Relaxed structures: CdZnO2

Films of CdZnO2 with (11-20) faces were cut to different thicknesses. Each has the bulk's composition, and bare surfaces. Indices refer to the conventional cell of the ordered crystal (R3m). The in-plane lattice was held at the bulk's, and all atoms relaxed.

The (11-20) surface of CdZnO2 (R3m), 5.0 Å film, relaxed in PBEsol (GPAW):
12
Lattice="5.9768 -0.0002 0 -1.8825 5.4966 0 0 0 16.3658" pbc="T T F"
O 3.203 2.101 6.381
Cd 2.876 0.071 6.574
O -0.87 4.677 6.617
Zn 4.836 2.848 6.809
O -0.004 1.95 8.183
Cd 2.044 2.709 8.183
O 2.3 4.848 8.183
Zn -1.828 5.453 8.183
Zn 4.836 2.848 9.557
O -0.87 4.677 9.749
Cd 2.876 0.071 9.792
O 3.203 2.101 9.985

The (11-20) surface of CdZnO2 (R3m), 6.7 Å film, relaxed in PBEsol (GPAW):
16
Lattice="5.9768 -0.0002 0 -1.8825 5.4966 0 0 0 18.0487" pbc="T T F"
O 3.218 2.126 6.301
Cd 2.836 0.123 6.616
O -0.863 4.647 6.708
Zn 4.834 2.808 6.899
Cd 2.027 2.75 8.04
O 0.007 1.943 8.197
O 2.251 4.888 8.212
Zn -1.862 5.449 8.169
O 3.193 2.139 9.836
Zn -0.921 2.701 9.88
O -0.935 4.691 9.852
Cd 2.968 0.001 10.009
Zn 5.775 0.06 11.149
O 0.078 1.899 11.34
Cd 1.894 2.872 11.433
O 2.277 4.874 11.748

The (11-20) surface of CdZnO2 (R3m), 8.4 Å film, relaxed in PBEsol (GPAW):
20
Lattice="5.9768 -0.0002 0 -1.8825 5.4966 0 0 0 19.7317" pbc="T T F"
O 3.22 2.143 6.305
Cd 2.824 0.137 6.544
O -0.862 4.66 6.729
Zn 4.83 2.825 6.921
Cd 2.028 2.736 8.066
O 2.258 4.879 8.11
O -0.009 1.956 8.246
Zn -1.863 5.451 8.219
O 3.161 2.128 9.866
Zn 5.031 2.715 9.866
O -0.971 4.715 9.866
Cd 1.094 5.45 9.866
O -0.009 1.956 11.485
Zn -1.863 5.451 11.513
O 2.258 4.879 11.621
Cd 2.028 2.736 11.665
Zn 4.83 2.825 12.811
O -0.862 4.66 13.002
Cd 2.824 0.137 13.188
O 3.22 2.143 13.426

The (11-20) surface of CdZnO2 (R3m), 10.1 Å film, relaxed in PBEsol (GPAW):
24
Lattice="5.9768 -0.0002 0 -1.8825 5.4966 0 0 0 21.4146" pbc="T T F"
O 3.23 2.154 6.262
Cd 2.826 0.158 6.56
O -0.84 4.653 6.795
Zn 4.822 2.816 6.944
Cd 1.999 2.758 7.995
O 2.258 4.89 8.126
O -0.011 1.957 8.264
Zn -1.863 5.456 8.257
O 3.163 2.122 9.763
Zn 5.022 2.714 9.907
O -0.979 4.72 9.922
Cd 1.091 5.451 9.889
O -0.038 1.972 11.492
Cd 2.033 2.703 11.525
Zn 4.081 5.463 11.507
O 2.222 4.87 11.651
Zn -0.922 2.708 13.157
O -0.952 4.705 13.151
O 3.2 2.142 13.288
Cd 2.94 0.01 13.42
Zn 5.763 0.068 14.471
O 0.102 1.905 14.619
Cd 1.884 2.906 14.854
O 2.289 4.902 15.153
